NbZn6Sn (P4/mmm)

This crystal was built from NbPd6Sn (P4/mmm) by replacing Pd by Zn.

Structure relaxed by r2SCAN in our DFT code. Relaxed separately: PBEsol (our DFT code), the machine-learned potential MACE-MPA-0 and optB88-vdW (VASP).

Computing times, on virtual CPUs of a shared Intel Xeon server
Method | k-points | One run
r2SCAN (our DFT code) | 10×10×5 | 82 s on 1 CPU
PBEsol (our DFT code) | 10×10×5 | 75 s on 1 CPU
optB88-vdW (VASP) | 10×10×5 | not given
rMS-RPBEl (VASP) | 10×10×5 | not given
r2SCAN+SOC (our DFT code) | 10×10×5 | 93 s on 2 CPUs
HSEsol+SOC (our DFT code) | 8×8×4 | 3.4 min on 16 CPUs
HSE06 (our DFT code) | 8×8×4 | 83 s on 4 CPUs
MACE-MPA-0 | n/a | under 1 s on 1 CPU
One run is the wall time to compute the 8-atom cell from scratch, at fixed geometry with those k-points, plus any analysis of its bands, orbitals and charges, which differs between methods.

A machine-learned potential finds that this structure, once disturbed, distorts and gains at least 10 meV per atom. The density of states is a broadened average over interpolated bands, and can be 20% or more from the value at the Fermi level itself.

The crystal is tetragonal (P4/mmm). Its primitive cell in JSON:
{"lattice_angstrom": [[3.9204, 0.0, 0.0], [0.0, 3.9204, 0.0], [0.0, 0.0, 8.4584]], "species": ["Nb", "Zn", "Zn", "Zn", "Zn", "Zn", "Zn", "Sn"], "fractional": [[0.0, 0.0, 0.0], [0.5, 0.5, 0.0], [0.5, 0.5, 0.5], [0.0, 0.5, 0.233], [0.0, 0.5, 0.767], [0.5, 0.0, 0.233], [0.5, 0.0, 0.767], [0.0, 0.0, 0.5]]}

Formation energy (eV/atom): r2SCAN gives 0.052, PBEsol gives 0.026, MACE-MPA-0 gives 0.037, optB88-vdW gives 0.031
Volume per atom (Å³): r2SCAN gives 16.25, PBEsol gives 15.98, MACE-MPA-0 gives 16.62, optB88-vdW gives 17.03
Density of states at E_F (states/eV per atom): r2SCAN gives 0.38, PBEsol gives 0.39, optB88-vdW gives 0.42
Highest phonon at Γ (cm⁻¹): PBEsol gives 227, MACE-MPA-0 gives 197

It has no band gap in r2SCAN, and the states at the Fermi level are mainly Nb d and Zn p. It has none in HSEsol+SOC or HSE06 either.

At 0 K, PBEsol finds almost no stiffness against one strain. In r2SCAN it is unstable against its elements.